Relaxed structures from a DFT study of Se on O's site in Si2ON2 (Cmc21)

They can include metastable forms and reference structures, such as a clean host or a free molecule. Learned potentials proposed many of the starting structures, and made any amorphous part.

A periodic cell (N32O15SeSi32, charge +2), relaxed in DD-RSH-CAM:
80
Lattice="8.8846 -5.5009 0 -8.8846 -5.5009 0 0 -5.5009 -9.712" pbc="T T T"
O -4.424 -12.757 -9.488
O 4.424 -12.749 -9.496
O -0.001 -9.921 -9.512
N -2.33 -14.396 -8.919
N 2.338 -14.399 -8.92
Se -0.029 -14.323 -8.882
N -6.857 -11.713 -8.939
N -1.98 -11.67 -8.928
N 1.976 -11.673 -8.929
N 6.859 -11.712 -8.939
N -2.457 -8.95 -8.941
N 2.454 -8.953 -8.941
Si -1.581 -11.783 -7.256
Si 1.579 -11.786 -7.257
Si -2.886 -9.071 -7.285
Si 2.885 -9.073 -7.285
Si -1.58 -6.337 -7.26
Si 1.581 -6.337 -7.259
O -4.478 -9.324 -7.17
O 4.479 -9.326 -7.175
Si -6.05 -9.061 -7.215
Si 6.05 -9.062 -7.213
O 0 -6.599 -7.138
O -0.001 -11.971 -7.032
N -2.433 -13.073 -6.502
N 2.43 -13.074 -6.502
N -6.905 -10.346 -6.504
N -2.032 -10.32 -6.496
N 2.032 -10.322 -6.496
N 6.904 -10.346 -6.503
N -2.481 -7.581 -6.52
N 2.482 -7.582 -6.521
Si -1.574 -10.173 -4.852
Si 1.575 -10.174 -4.852
Si -2.88 -7.425 -4.857
Si 2.88 -7.426 -4.858
Si -6.029 -7.429 -4.841
Si 6.028 -7.428 -4.841
Si -1.57 -4.69 -4.839
Si 1.57 -4.69 -4.84
O 0 -9.9 -4.665
O -4.454 -7.167 -4.652
O 4.454 -7.167 -4.652
O 0 -4.424 -4.64
N -1.963 -11.675 -4.085
N 1.964 -11.675 -4.085
N -6.425 -8.929 -4.09
N -2.467 -8.918 -4.093
N 2.468 -8.919 -4.095
N 6.425 -8.929 -4.09
N -1.987 -6.18 -4.09
N 1.986 -6.181 -4.091
Si -2.894 -9.048 -2.458
Si 2.894 -9.046 -2.46
Si -7.311 -6.352 -2.44
Si 7.311 -6.351 -2.44
Si -1.568 -6.325 -2.438
Si 1.566 -6.325 -2.439
Si -2.86 -3.591 -2.436
Si 2.86 -3.592 -2.436
O 0 -12.044 -2.172
O -4.449 -9.34 -2.203
O 4.448 -9.338 -2.203
O -0.001 -6.596 -2.227
N -2.032 -10.346 -1.679
N 2.033 -10.346 -1.679
N -6.425 -7.597 -1.662
N -2.462 -7.583 -1.664
N 2.458 -7.583 -1.664
N 6.426 -7.596 -1.662
N -1.985 -4.844 -1.659
N 1.983 -4.845 -1.659
Si -2.849 -7.378 -0.023
Si 2.848 -7.382 -0.023
Si -7.018 -4.784 -0.042
Si 7.046 -4.784 -0.044
Si -1.565 -4.689 -0.006
Si 1.563 -4.692 -0.006
Si -2.886 -2.005 -0.014
Si 2.885 -2.01 -0.014

A periodic cell (N32O15SeSi32, charge +1, net moment 1 μB), relaxed in DD-RSH-CAM:
80
Lattice="8.8846 -5.5009 0 -8.8846 -5.5009 0 0 -5.5009 -9.712" pbc="T T T"
Si -1.575 -10.226 -9.693
Si 1.574 -10.227 -9.693
O -4.531 -12.57 -9.564
O 4.532 -12.567 -9.567
O 0 -9.995 -9.458
N -6.922 -11.679 -8.936
N -2.02 -11.713 -8.931
N 2.02 -11.714 -8.931
N 6.922 -11.679 -8.936
N -2.448 -8.95 -8.926
N 2.447 -8.95 -8.925
N -6.105 -8.943 -8.919
N 6.107 -8.943 -8.92
Si -1.576 -11.849 -7.274
Si 1.575 -11.849 -7.274
Si -1.578 -6.293 -7.262
Si 1.577 -6.293 -7.262
Si -5.905 -9.064 -7.217
Si -2.802 -9.078 -7.248
Si 2.802 -9.078 -7.248
Si 5.905 -9.064 -7.218
O 0 -12.172 -7.12
O 0 -6.513 -7.069
O -4.356 -9.351 -6.93
O 4.356 -9.352 -6.932
N -2.495 -13.078 -6.506
N 2.494 -13.077 -6.505
N -6.864 -10.311 -6.52
N -1.908 -10.339 -6.51
N 1.908 -10.34 -6.51
N 6.864 -10.311 -6.52
N -2.427 -7.57 -6.508
N 2.427 -7.57 -6.508
Si -2.866 -7.429 -4.855
Si 2.866 -7.429 -4.855
Si -1.578 -4.685 -4.859
Si 1.578 -4.686 -4.859
Si -1.564 -10.187 -4.838
Si 1.564 -10.187 -4.838
Si -6.017 -7.432 -4.838
Si 6.017 -7.432 -4.838
O 0 -4.442 -4.692
O 0 -9.912 -4.581
O -4.441 -7.176 -4.636
O 4.441 -7.177 -4.636
N -1.977 -11.679 -4.08
N 1.976 -11.68 -4.079
N -6.457 -8.92 -4.085
N -2.473 -8.928 -4.093
N 2.473 -8.928 -4.092
N 6.457 -8.92 -4.085
N -1.986 -6.174 -4.083
N 1.986 -6.175 -4.082
Si -2.947 -9.053 -2.459
Si 2.946 -9.053 -2.458
Si -7.3 -6.311 -2.422
Si -1.576 -6.348 -2.424
Si 1.575 -6.348 -2.424
Si 7.299 -6.31 -2.423
Si -2.796 -3.582 -2.426
Si 2.795 -3.582 -2.425
O 0 -11.9 -2.186
O -4.511 -9.291 -2.231
O 4.51 -9.291 -2.231
O -0.001 -6.643 -2.233
N -2.165 -10.367 -1.662
N 2.164 -10.367 -1.662
N -6.525 -7.616 -1.642
N -2.495 -7.594 -1.649
N 2.494 -7.594 -1.648
N 6.525 -7.616 -1.642
N -1.956 -4.858 -1.646
N 1.955 -4.858 -1.646
Se 0 -9.01 -0.007
Si -2.973 -7.406 -0.002
Si 2.974 -7.405 -0.002
Si -6.93 -4.684 0
Si 6.931 -4.685 -0.001
Si -2.807 -1.97 -0.002
Si 2.806 -1.971 -0.001

A periodic cell (N32O15SeSi32), relaxed in DD-RSH-CAM:
80
Lattice="8.8846 -5.5009 0 -8.8846 -5.5009 0 0 -5.5009 -9.712" pbc="T T T"
Si -7.035 -10.155 -9.7
Si -1.58 -10.224 -9.697
Si 1.579 -10.224 -9.697
Si 7.035 -10.156 -9.7
O -4.522 -12.55 -9.575
O 4.522 -12.548 -9.577
O 0 -9.986 -9.471
Se 0 -14.589 -9.193
N -6.054 -8.96 -8.952
N 6.055 -8.96 -8.952
N -6.919 -11.684 -8.946
N -2.016 -11.713 -8.936
N 2.016 -11.713 -8.935
N 6.919 -11.685 -8.946
N -2.455 -8.945 -8.934
N 2.453 -8.945 -8.935
Si -1.577 -11.846 -7.28
Si 1.576 -11.846 -7.279
Si -2.806 -9.071 -7.255
Si 2.805 -9.07 -7.256
Si -1.574 -6.286 -7.281
Si 1.573 -6.286 -7.281
Si -5.907 -9.067 -7.248
Si 5.907 -9.068 -7.248
O 0 -12.103 -7.076
O 0 -6.512 -7.056
O -4.358 -9.328 -6.928
O 4.357 -9.328 -6.929
N -2.487 -13.084 -6.517
N 2.486 -13.084 -6.516
N -6.833 -10.323 -6.518
N -1.93 -10.34 -6.514
N 1.93 -10.34 -6.514
N 6.833 -10.323 -6.518
N -2.413 -7.571 -6.512
N 2.413 -7.571 -6.512
Si -2.86 -7.433 -4.861
Si 2.86 -7.432 -4.861
Si -1.584 -4.689 -4.87
Si 1.583 -4.689 -4.871
Si -1.569 -10.191 -4.846
Si 1.569 -10.191 -4.846
Si -6.019 -7.437 -4.849
Si 6.019 -7.437 -4.85
O -4.439 -7.185 -4.655
O 4.439 -7.185 -4.655
O 0 -4.45 -4.717
O 0 -9.925 -4.606
N -1.985 -11.68 -4.084
N 1.986 -11.68 -4.083
N -6.46 -8.921 -4.088
N -2.464 -8.928 -4.093
N 2.464 -8.928 -4.094
N 6.459 -8.921 -4.087
N -1.989 -6.174 -4.084
N 1.988 -6.174 -4.083
Si -2.921 -9.065 -2.448
Si 2.921 -9.065 -2.449
Si -7.298 -6.307 -2.421
Si -1.578 -6.349 -2.424
Si 1.577 -6.349 -2.423
Si 7.298 -6.307 -2.421
Si -2.81 -3.581 -2.429
Si 2.809 -3.581 -2.43
O -4.496 -9.303 -2.251
O 4.495 -9.302 -2.251
O 0 -11.954 -2.212
O -0.001 -6.623 -2.243
N -2.124 -10.362 -1.658
N 2.124 -10.362 -1.659
N -6.506 -7.614 -1.651
N -2.5 -7.589 -1.658
N 2.498 -7.589 -1.657
N 6.506 -7.614 -1.651
N 1.962 -4.854 -1.65
N -1.963 -4.854 -1.65
Si -2.967 -7.42 -0.007
Si 2.967 -7.419 -0.007
Si -2.818 -1.954 -0.006
Si 2.817 -1.953 -0.006

A periodic cell (N32O15SeSi32, charge -1, net moment 1 μB), relaxed in DD-RSH-CAM:
80
Lattice="8.8846 -5.5009 0 -8.8846 -5.5009 0 0 -5.5009 -9.712" pbc="T T T"
Si -2.988 -12.906 -9.711
Si -1.563 -10.209 -9.693
Si 1.606 -10.235 -9.703
Si -2.824 -7.432 -9.71
O 4.495 -12.613 -9.573
O -4.53 -12.491 -9.592
Si 7.081 -10.092 -9.638
O 0.023 -9.987 -9.482
N 2.014 -11.734 -8.95
N -6.153 -9.022 -9.011
N 5.935 -8.964 -8.977
N -6.939 -11.712 -8.935
N -2.023 -11.691 -8.934
N 6.889 -11.656 -8.932
N 2.488 -8.958 -8.946
N -2.422 -8.922 -8.934
Se -0.155 -14.489 -8.727
Si 1.591 -11.853 -7.291
Si -1.568 -11.846 -7.283
Si -5.946 -9.109 -7.32
Si -2.818 -9.067 -7.267
Si 2.821 -9.069 -7.263
Si 5.91 -9.046 -7.258
Si -1.589 -6.273 -7.274
Si 1.557 -6.302 -7.293
O 0.011 -12.019 -7.028
O -4.379 -9.328 -7.01
O -0.021 -6.517 -7.028
O 4.364 -9.289 -6.891
N -2.488 -13.064 -6.506
N 2.476 -13.121 -6.546
N -6.821 -10.356 -6.514
N 1.974 -10.356 -6.529
N -1.951 -10.334 -6.511
N 6.786 -10.328 -6.493
N -2.423 -7.573 -6.51
N 2.389 -7.589 -6.509
Si -1.555 -10.18 -4.852
Si 1.596 -10.212 -4.865
Si -6.014 -7.474 -4.883
Si -2.85 -7.429 -4.857
Si 2.858 -7.449 -4.869
Si -1.589 -4.675 -4.868
Si 1.588 -4.709 -4.879
Si 6.02 -7.412 -4.841
O -4.435 -7.216 -4.671
O 4.436 -7.171 -4.654
O 0.002 -4.455 -4.726
O 0.023 -9.934 -4.638
N 2 -11.713 -4.127
N -1.996 -11.648 -4.065
N -6.439 -8.95 -4.096
N 2.493 -8.951 -4.11
N -2.422 -8.909 -4.079
N 6.484 -8.891 -4.078
N -1.999 -6.157 -4.074
N 1.977 -6.197 -4.088
Si 2.94 -9.096 -2.457
Si -7.26 -6.325 -2.453
Si -2.877 -9.056 -2.429
Si 1.582 -6.364 -2.427
Si -1.579 -6.328 -2.416
Si 7.34 -6.277 -2.405
Si 2.844 -3.599 -2.435
Si -2.785 -3.543 -2.421
O 0.033 -12.015 -2.29
O -4.455 -9.334 -2.268
O 4.525 -9.256 -2.256
O -0.002 -6.611 -2.24
N 2.185 -10.405 -1.713
N -6.48 -7.636 -1.663
N 2.48 -7.617 -1.676
N 1.99 -4.872 -1.657
N -2.012 -10.308 -1.625
N -2.499 -7.564 -1.649
N 6.518 -7.572 -1.64
N -1.943 -4.825 -1.648
Si -7.292 -4.691 -0.054
Si 2.932 -7.486 -0.018
Si 2.815 -1.934 -0.006

A periodic cell (N32O15SeSi32, charge -2), relaxed in DD-RSH-CAM:
80
Lattice="8.8846 -5.5009 0 -8.8846 -5.5009 0 0 -5.5009 -9.712" pbc="T T T"
Si -1.259 -15.635 -9.691
Si 1.262 -15.638 -9.695
Si -1.586 -10.205 -9.711
Si -2.8 -7.386 -9.706
Si 2.801 -7.388 -9.707
O -4.501 -12.604 -9.524
O 4.5 -12.609 -9.526
O 0.001 -9.976 -9.526
N -2.62 -14.507 -9.062
N 2.616 -14.508 -9.063
N -2.014 -11.698 -8.956
N 2.014 -11.701 -8.958
N -2.432 -8.916 -8.957
N 2.434 -8.918 -8.958
N -7.027 -11.678 -8.949
N 7.026 -11.675 -8.948
Se -0.005 -14.597 -7.931
Si -6.021 -9.096 -7.357
Si 6.019 -9.093 -7.356
Si -1.586 -11.822 -7.297
Si 1.585 -11.823 -7.299
Si -2.861 -9.057 -7.3
Si 2.86 -9.058 -7.299
Si -1.558 -6.299 -7.274
Si 1.556 -6.301 -7.276
O -4.433 -9.251 -7.113
O 4.431 -9.249 -7.108
O 0 -11.838 -7.036
O -0.001 -6.573 -6.925
N -2.443 -13.101 -6.54
N 2.44 -13.104 -6.542
N -6.719 -10.405 -6.465
N 6.715 -10.404 -6.464
N -2.052 -10.345 -6.519
N 2.051 -10.348 -6.52
N -2.419 -7.596 -6.516
N 2.416 -7.597 -6.516
Si -1.589 -10.191 -4.876
Si 1.589 -10.192 -4.877
Si -6.029 -7.453 -4.885
Si -2.858 -7.446 -4.866
Si 2.858 -7.448 -4.868
Si 6.029 -7.45 -4.883
Si -1.6 -4.702 -4.872
Si 1.599 -4.703 -4.872
O 0.001 -9.935 -4.715
O -4.445 -7.205 -4.692
O 4.444 -7.204 -4.691
O 0 -4.483 -4.713
N -2 -11.678 -4.107
N 2 -11.681 -4.11
N -6.451 -8.924 -4.084
N -2.448 -8.928 -4.086
N 2.451 -8.931 -4.088
N 6.452 -8.921 -4.083
N -1.996 -6.183 -4.077
N 1.994 -6.186 -4.078
Si -2.85 -9.092 -2.411
Si 2.852 -9.094 -2.413
Si -7.314 -6.302 -2.442
Si -1.587 -6.327 -2.422
Si 1.586 -6.328 -2.424
Si 7.315 -6.299 -2.44
Si -2.856 -3.555 -2.426
Si 2.858 -3.558 -2.427
O 0.001 -12.133 -2.319
O -4.448 -9.324 -2.254
O 4.449 -9.321 -2.254
O -0.001 -6.58 -2.229
N -1.942 -10.323 -1.677
N 1.947 -10.328 -1.679
N -6.446 -7.574 -1.666
N -2.487 -7.571 -1.67
N 2.484 -7.573 -1.672
N 6.447 -7.572 -1.664
N -1.985 -4.828 -1.662
N 1.985 -4.831 -1.663
Si -2.932 -7.472 -0.008
Si 2.931 -7.474 -0.01
Si 1.587 -4.705 0.001

A periodic cell (N32O15SeSi32, charge -3, net moment 1 μB), relaxed in DD-RSH-CAM:
80
Lattice="8.8846 -5.5009 0 -8.8846 -5.5009 0 0 -5.5009 -9.712" pbc="T T T"
Si -1.399 -15.629 -9.71
Si 1.399 -15.627 -9.709
Si -1.603 -10.221 -9.696
Si 1.601 -10.221 -9.695
O -4.496 -12.608 -9.596
O 4.496 -12.605 -9.6
O -0.001 -10.012 -9.51
N -6.177 -8.998 -9.014
N 6.18 -9 -9.015
N -2.448 -8.922 -8.955
N 2.445 -8.921 -8.955
N -6.942 -11.687 -8.948
N -2.093 -11.655 -8.938
N 2.093 -11.654 -8.937
N 6.942 -11.689 -8.949
Se 0.001 -13.69 -8.307
Si -1.448 -11.993 -7.309
Si 1.449 -11.992 -7.308
Si -5.973 -9.083 -7.324
Si -2.838 -9.117 -7.285
Si 2.837 -9.115 -7.285
Si 5.973 -9.083 -7.324
Si -1.581 -6.319 -7.3
Si 1.58 -6.318 -7.3
O -4.406 -9.333 -7.026
O 4.406 -9.33 -7.027
O -0.001 -6.534 -7.034
O 0 -11.705 -6.559
N -2.528 -13.107 -6.512
N 2.529 -13.106 -6.511
N -6.826 -10.361 -6.517
N -2.011 -10.388 -6.546
N 2.011 -10.388 -6.546
N 6.825 -10.362 -6.516
N -2.426 -7.607 -6.521
N 2.425 -7.606 -6.52
Si -1.56 -10.226 -4.914
Si 1.56 -10.226 -4.914
Si -2.844 -7.471 -4.866
Si 2.844 -7.47 -4.866
Si 5.998 -7.45 -4.872
Si -5.998 -7.449 -4.871
Si -1.59 -4.7 -4.885
Si 1.59 -4.699 -4.885
O 0 -4.451 -4.71
O 0 -9.891 -4.608
O -4.418 -7.202 -4.625
O 4.418 -7.202 -4.626
N -2 -11.697 -4.109
N 2 -11.697 -4.108
N -2.449 -8.959 -4.106
N 2.448 -8.958 -4.106
N -6.438 -8.939 -4.092
N 6.437 -8.94 -4.092
N -1.978 -6.192 -4.096
N 1.978 -6.191 -4.095
Si -2.861 -9.102 -2.438
Si 2.86 -9.1 -2.438
Si -7.305 -6.311 -2.449
Si -1.584 -6.34 -2.428
Si 1.583 -6.34 -2.428
Si 7.305 -6.312 -2.45
Si -2.848 -3.576 -2.432
Si 2.847 -3.575 -2.432
O 0 -12.092 -2.295
O -4.457 -9.324 -2.262
O 4.455 -9.323 -2.262
O 0 -6.588 -2.253
N -2.006 -10.356 -1.684
N 2.005 -10.355 -1.684
N -6.47 -7.599 -1.672
N -2.471 -7.595 -1.676
N 2.47 -7.594 -1.675
N 6.471 -7.601 -1.672
N -1.979 -4.843 -1.666
N 1.977 -4.842 -1.667
Si -2.922 -7.456 -0.002
Si 2.922 -7.455 -0.002
Si -2.82 -1.915 -0.008
Si 2.82 -1.914 -0.007

A periodic cell (N32O15SeSi32, charge -4), relaxed in DD-RSH-CAM:
80
Lattice="8.8846 -5.5009 0 -8.8846 -5.5009 0 0 -5.5009 -9.712" pbc="T T T"
Si -1.44 -15.556 -9.695
Si 1.441 -15.554 -9.691
O -4.527 -12.549 -9.676
O 4.527 -12.544 -9.685
Si -1.61 -10.237 -9.688
Si 1.608 -10.237 -9.687
O -0.001 -10.043 -9.494
N -6.026 -8.974 -8.987
N 6.033 -8.976 -8.989
N -2.452 -8.925 -8.957
N 2.447 -8.924 -8.956
N -6.92 -11.686 -8.942
N -2.131 -11.654 -8.935
N 2.131 -11.652 -8.933
N 6.92 -11.686 -8.943
Se 0.002 -13.656 -8.406
Si -1.415 -12.049 -7.313
Si 1.417 -12.049 -7.311
Si -5.905 -9.072 -7.311
Si -2.803 -9.122 -7.277
Si 2.802 -9.12 -7.276
Si 5.908 -9.073 -7.313
Si -1.584 -6.299 -7.314
Si 1.583 -6.298 -7.313
O -0.001 -6.496 -7.03
O -4.357 -9.358 -6.936
O 4.357 -9.353 -6.942
N -1.94 -10.388 -6.569
N 1.943 -10.389 -6.567
N -6.803 -10.348 -6.522
N 6.802 -10.349 -6.523
N -6.325 -7.604 -6.505
N -2.405 -7.602 -6.52
N 2.403 -7.602 -6.519
N 6.327 -7.605 -6.507
O 0.001 -11.836 -6.441
Si -1.548 -10.24 -4.921
Si 1.549 -10.24 -4.919
Si -5.996 -7.451 -4.866
Si -2.839 -7.478 -4.871
Si 2.838 -7.477 -4.87
Si 5.996 -7.452 -4.868
Si -1.593 -4.704 -4.897
Si 1.593 -4.703 -4.896
O 0 -4.465 -4.731
O 0 -9.891 -4.578
O -4.413 -7.21 -4.616
O 4.413 -7.21 -4.618
N -2.005 -11.701 -4.112
N 2.005 -11.7 -4.109
N -2.452 -8.97 -4.118
N 2.452 -8.969 -4.117
N -6.457 -8.94 -4.094
N 6.455 -8.941 -4.095
N -1.977 -6.195 -4.098
N 1.977 -6.194 -4.096
Si -2.891 -9.109 -2.451
Si 2.889 -9.107 -2.449
Si -1.587 -6.359 -2.427
Si 1.585 -6.358 -2.426
Si -7.294 -6.291 -2.443
Si 7.294 -6.291 -2.445
Si -2.813 -3.576 -2.433
Si 2.812 -3.575 -2.432
O -0.001 -12.015 -2.307
O -4.491 -9.295 -2.283
O 4.489 -9.294 -2.283
O -0.001 -6.611 -2.265
N -2.105 -10.379 -1.687
N 2.102 -10.377 -1.685
N -6.527 -7.618 -1.667
N -2.483 -7.606 -1.679
N 2.481 -7.605 -1.676
N 6.527 -7.62 -1.669
N -1.964 -4.855 -1.668
N 1.962 -4.855 -1.667
Si -2.965 -7.447 0
Si 2.966 -7.445 0.001
Si -2.802 -1.909 -0.015
Si 2.801 -1.909 -0.013
